Relaxed structures: RhTaO4

Films of RhTaO4 with (110) faces were cut to different thicknesses. Each has the bulk's composition, and bare surfaces. Indices refer to the conventional cell of the ordered crystal (I41md). On the tetragonal axes of the simpler crystal in which Ta and Rh aren't told apart, (110) is of the type {100}. The in-plane lattice was held at the bulk's, and all atoms relaxed.

The (110) surface of RhTaO4 (I41md), 4.7 Å film, relaxed in r2SCAN (VASP):
12
Lattice="5.6121 0.0427 0 -2.3931 5.0764 0 0 0 17.3104" pbc="T T F"
O 0.882 1.24 6.487
O 2.51 3.886 6.7
Ta -1.955 4.934 7.61
Rh 1.508 2.56 7.878
O -0.359 3.891 8.034
O 3.068 1.364 8.322
O 0.262 1.342 8.989
O 2.447 3.913 9.277
Rh 4.314 2.581 9.432
Ta 0.851 4.955 9.7
O -0.296 3.865 10.61
O 3.688 1.261 10.823

The (110) surface of RhTaO4 (I41md), 4.7 Å film, relaxed in PBEsol (Quantum ESPRESSO):
12
Lattice="5.593 0 0 -2.4233 5.0408 0 0 0 17.3104" pbc="T T F"
O 0.852 1.236 6.507
O 2.454 3.843 6.721
Ta -1.959 4.885 7.648
Rh 1.472 2.533 7.903
O -0.347 3.818 8.004
O 3.029 1.328 8.305
O 0.233 1.328 9.005
O 2.45 3.818 9.307
Rh 4.269 2.532 9.408
Ta 0.837 4.885 9.662
O -0.343 3.843 10.589
O 3.648 1.236 10.803

The (110) surface of RhTaO4 (I41md), 7.1 Å film, relaxed in r2SCAN (VASP):
18
Lattice="5.6121 0.0427 0 -2.3931 5.0764 0 0 0 19.6778" pbc="T T F"
O 1.411 0.861 6.51
O 2.998 3.517 6.535
Rh 1.497 2.602 7.522
Ta -2.198 4.981 7.531
O -0.205 1.756 8.269
O 1.541 4.493 8.346
O 2.632 1.856 8.912
O -1.15 4.329 8.989
Ta 2.909 0.186 9.839
Rh 4.377 2.52 9.839
O 0.397 3.356 10.689
O 4.535 0.659 10.765
O 1.772 0.776 11.332
O 3.281 3.135 11.409
Ta 1.439 2.694 12.146
Rh -2.306 4.994 12.156
O 0.262 1.667 13.143
O 1.774 4.205 13.167

The (110) surface of RhTaO4 (I41md), 7.1 Å film, relaxed in PBEsol (Quantum ESPRESSO):
18
Lattice="5.593 0 0 -2.4233 5.0408 0 0 0 19.6778" pbc="T T F"
O 1.377 0.861 6.486
O 2.938 3.451 6.537
Rh 1.446 2.567 7.528
Ta -2.239 4.952 7.542
O -0.26 1.772 8.243
O 1.475 4.451 8.321
O 2.577 1.847 8.924
O -1.194 4.309 9.001
Ta 2.908 0.178 9.839
Rh 4.338 2.452 9.839
O 0.393 3.311 10.677
O 4.556 0.603 10.754
O 1.788 0.738 11.357
O 3.295 3.053 11.434
Ta 1.425 2.648 12.136
Rh -2.321 4.936 12.149
O 0.252 1.623 13.14
O 1.765 4.134 13.192

The (110) surface of RhTaO4 (I41md), 9.5 Å film, relaxed in r2SCAN (VASP):
24
Lattice="5.6121 0.0427 0 -2.3931 5.0764 0 0 0 22.0452" pbc="T T F"
O 1.446 0.847 6.476
O 3.031 3.48 6.515
Rh 1.555 2.558 7.534
Ta -2.154 4.951 7.494
O -0.133 1.7 8.291
O 1.615 4.458 8.373
O 2.697 1.784 8.908
O -1.082 4.285 8.916
Rh -1.163 2.474 9.793
Ta 2.948 0.085 9.854
O 0.472 3.337 10.714
O 4.472 0.712 10.79
O 1.668 0.799 11.331
O 3.276 3.25 11.256
Ta 1.752 2.623 12.191
Rh -2.359 5.012 12.252
O 0.114 1.747 13.129
O 1.5 4.323 13.138
O 2.811 1.92 13.672
O -1.33 4.239 13.754
Rh 0.359 5.097 14.511
Ta -0.958 2.413 14.551
O 4.227 0.942 15.53
O 0.249 3.385 15.57

The (110) surface of RhTaO4 (I41md), 9.5 Å film, relaxed in PBEsol (Quantum ESPRESSO):
24
Lattice="5.593 0 0 -2.4233 5.0408 0 0 0 22.0452" pbc="T T F"
O 1.42 0.838 6.456
O 2.98 3.404 6.507
Rh 1.516 2.517 7.541
Ta -2.187 4.904 7.503
O -0.167 1.7 8.272
O 1.56 4.408 8.35
O 2.668 1.766 8.894
O -1.113 4.244 8.927
Rh -1.164 2.441 9.797
Ta 2.944 0.088 9.854
O 0.468 3.291 10.709
O 4.5 0.645 10.785
O 1.68 0.77 11.336
O 3.288 3.165 11.26
Ta 1.732 2.609 12.192
Rh -2.375 4.961 12.249
O 0.099 1.723 13.118
O 1.457 4.286 13.151
O 2.771 1.888 13.695
O -1.379 4.22 13.773
Ta -0.975 2.384 14.542
Rh 0.304 5.037 14.504
O 4.192 0.883 15.538
O 0.208 3.358 15.589
